Relaxed structures: Cs3Sb2Cl9

Hydrostatic pressure was applied to Cs3Sb2Cl9. The atoms and the lattice relaxed at each pressure.

Cs3Sb2Cl9 (P321), relaxed in PBEsol (GPAW):
{"group": "P321", "cell": {"a": 7.524, "c": 9.219}, "sites": [["Cl", "3e", 0, 0.4971, 0], ["Cl", "6g", 0.1714, 0.8256, 0.6638], ["Cs", "1a", 0, 0, 0], ["Cs", "2d", "1/3", "2/3", 0.335], ["Sb", "2d", "1/3", "2/3", 0.8139]]}

Cs3Sb2Cl9 (started in P321), at 2 GPa, relaxed in PBEsol (GPAW):
{"group": "P-3m1", "cell": {"a": 7.212, "c": 8.97}, "sites": [["Cl", "3e", 0, 0.5, 0], ["Cl", "6i", 0.1644, 0.3289, 0.6566], ["Cs", "1a", 0, 0, 0], ["Cs", "2d", "1/3", "2/3", 0.3335], ["Sb", "2d", "1/3", "2/3", 0.8056]]}

Cs3Sb2Cl9 (started in P321), at 4 GPa, relaxed in PBEsol (GPAW):
{"group": "P-3m1", "cell": {"a": 7.046, "c": 8.804}, "sites": [["Cl", "3e", 0, 0.5, 0], ["Cl", "6i", 0.16, 0.32, 0.6537], ["Cs", "1a", 0, 0, 0], ["Cs", "2d", "1/3", "2/3", 0.3328], ["Sb", "2d", "1/3", "2/3", 0.8019]]}

Cs3Sb2Cl9 (P321), at 6 GPa, relaxed in PBEsol (GPAW):
{"group": "P321", "cell": {"a": 6.931, "c": 8.673}, "sites": [["Cl", "3e", 0, 0.4999, 0], ["Cl", "6g", 0.157, 0.8429, 0.652], ["Cs", "1a", 0, 0, 0], ["Cs", "2d", "1/3", "2/3", 0.3324], ["Sb", "2d", "1/3", "2/3", 0.7995]]}

Cs3Sb2Cl9 (started in P321), at 8 GPa, relaxed in PBEsol (GPAW):
{"group": "P-3m1", "cell": {"a": 6.842, "c": 8.564}, "sites": [["Cl", "3e", 0, 0.5, 0], ["Cl", "6i", 0.1549, 0.3099, 0.6509], ["Cs", "1a", 0, 0, 0], ["Cs", "2d", "1/3", "2/3", 0.3322], ["Sb", "2d", "1/3", "2/3", 0.7978]]}
